Crystal record: Ag2Ga2S3Te (P3m1)

Ag2Ga2S3Te was built from In2Ga2S3Te (P3m1; itself made from GaS by substitution) by replacing In by Ag.

Method
Our DFT code relaxed the cell in r2SCAN+D3(BJ), with our DFT code's soft PAW datasets, plane waves to 500 eV, Gaussian smearing of 0.1 eV. A copy was also relaxed with the hybrid HSE06+D3(BJ) (our DFT code) and rVV10 (our DFT code).

Computing times, on virtual CPUs of a shared AMD EPYC server
Method | k-points | One run
r2SCAN+D3(BJ) (our DFT code) | 11×11×2 | 64 s on 1 CPU
rVV10 (our DFT code) | 11×11×2 | 45 s on 1 CPU
LAK (VASP) | 11×11×2 | not given
HLE17 (VASP) | 11×11×2 | not given
HISS+SOC (our DFT code) | 6×6×1 | 3.2 min on 4 CPUs
HSE06+D3(BJ) (our DFT code) | 10×10×2 | 55 s on 6 CPUs
One run is the wall time to compute the 8-atom cell from scratch, at fixed geometry with those k-points, plus any analysis of its bands, orbitals and charges, which differs between methods.

An atom moved by 0.8 Å as the cell relaxed, so its bonds may not be those that it was built with. The cell's proportions changed by 38% as it relaxed. A machine-learned potential finds that this structure, once disturbed, distorts and gains at least 262 meV per atom. The formation energy's elemental references include the S8 molecule. HSE06+D3(BJ) (our DFT code): In tests on layered crystals, this functional made a layer's own lattice about 1% too small, and put the layers about 3% too close. HSE06+D3(BJ) tends to make a metal's bands too wide and its moments too large, so a GGA is often nearer to measurement. The density of states is a broadened average over interpolated bands, and can be 20% or more from the value at the Fermi level itself.

Structure
The crystal is trigonal (P3m1). Its primitive cell in fractional coordinates:
a, b, c = 4.149, 4.149, 12.65 Å; α, β, γ = 90°, 90°, 120°
S 0.6667 0.3333 0.893
S 0 0 0.1058
S 0.6667 0.3333 0.6318
Ga 0.6667 0.3333 0.2929
Ga 0 0 0.6954
Ag 0 0 0.8967
Ag 0.6667 0.3333 0.0952
Te 0 0 0.3892

Properties
Formation energy (eV/atom): r2SCAN+D3(BJ) gives −0.130, HSE06+D3(BJ) gives −0.081, rVV10 gives −0.130
Volume per atom (Å³): r2SCAN+D3(BJ) gives 23.57, HSE06+D3(BJ) gives 22.21, rVV10 gives 24.79
Density of states at E_F (states/eV per atom): r2SCAN+D3(BJ) gives 0.27, HSE06+D3(BJ) gives 0.14, rVV10 gives 0.35
Highest phonon at Γ (cm⁻¹): r2SCAN+D3(BJ) gives 260, rVV10 gives 231

It has no band gap in r2SCAN+D3(BJ). It has none in HSE06+D3(BJ) either.

Stability
At 0 K, r2SCAN+D3(BJ) finds a vibration that is very soft or unstable.